Relaxed structures: Al2B3N5

In Al2B3N5, every Al atom was replaced by Sc, In or Sb. Each began in the structure of Al2B3N5, and the atoms and the lattice relaxed within its symmetry.

Al2B3N5 (Fmm2), unstable to distortion according to a learned potential, relaxed in rev-vdW-DF2 (VASP):
{"group": "Fmm2", "cell": {"a": 6.312, "b": 13.661, "c": 4.811}, "sites": [["Al", "8c", 0, 0.1098, 0.6959], ["B", "4a", 0, 0, 0.1798], ["B", "8c", 0, 0.1982, 0.2093], ["N", "4a", 0, 0, 0.8861], ["N", "8c", 0, 0.0974, 0.3219], ["N", "8c", 0, 0.2187, 0.9066]]}

Sc2B3N5 (Fmm2), held on the lattice of Al2B3N5, relaxed in rev-vdW-DF2 (VASP):
{"group": "Fmm2", "cell": {"a": 6.312, "b": 13.661, "c": 4.811}, "sites": [["B", "4a", 0, 0, 0.1448], ["B", "8c", 0, 0.1948, 0.2245], ["N", "4a", 0, 0, 0.8565], ["N", "8c", 0, 0.093, 0.2868], ["N", "8c", 0, 0.2392, 0.959], ["Sc", "8c", 0, 0.1242, 0.6958]]}
